Relaxed structures: Sr2HfBiO6

In Sr2HfBiO6, every Sr atom was replaced by Ca or Ba. Each began in the structure of Sr2HfBiO6, and the atoms and the lattice relaxed within its symmetry.

Sr2HfBiO6 (P21/c), relaxed in PBEsol (GPAW):
{"group": "P2_1/c", "cell": {"a": 5.839, "b": 5.965, "c": 10.151, "beta": 125.03}, "sites": [["Bi", "2a", 0, 0, 0], ["Hf", "2d", 0.5, 0, 0.5], ["O", "4e", 0.1663, 0.5325, 0.7595], ["O", "4e", 0.2617, 0.1978, 0.5474], ["O", "4e", 0.3561, 0.7158, 0.5515], ["Sr", "4e", 0.2608, 0.5448, 0.2494]]}

Ba2HfBiO6 (P21/c), held on the lattice of Sr2HfBiO6, relaxed in PBEsol (GPAW):
{"group": "P2_1/c", "cell": {"a": 5.838, "b": 5.965, "c": 10.15, "beta": 125.04}, "sites": [["Ba", "4e", 0.2552, 0.5107, 0.2501], ["Bi", "2a", 0, 0, 0], ["Hf", "2d", 0.5, 0, 0.5], ["O", "4e", 0.1995, 0.5053, 0.7581], ["O", "4e", 0.2744, 0.2277, 0.5314], ["O", "4e", 0.3042, 0.7444, 0.5323]]}
